Relaxed structures: HfSe2

In a sheet of HfSe2, every Hf atom was replaced by Ti, Zr or Sn. Each began in the structure of HfSe2, and the atoms and the in-plane lattice relaxed within its symmetry.

A sheet of SnSe2, relaxed in PBEsol (VASP):
3
Lattice="3.8034 0 0 -1.9017 3.2938 0 0 0 16.149" pbc="T T F"
Se 0 2.196 6.486
Sn 0 0 8.075
Se 1.902 1.098 9.663

A sheet of TiSe2, held on the lattice of HfSe2, relaxed in PBEsol (VASP):
3
Lattice="3.7083 0 0 -1.8542 3.2115 0 0 0 16.1758" pbc="T T F"
Se 0 2.141 6.642
Ti 0 0 8.088
Se 1.854 1.07 9.534
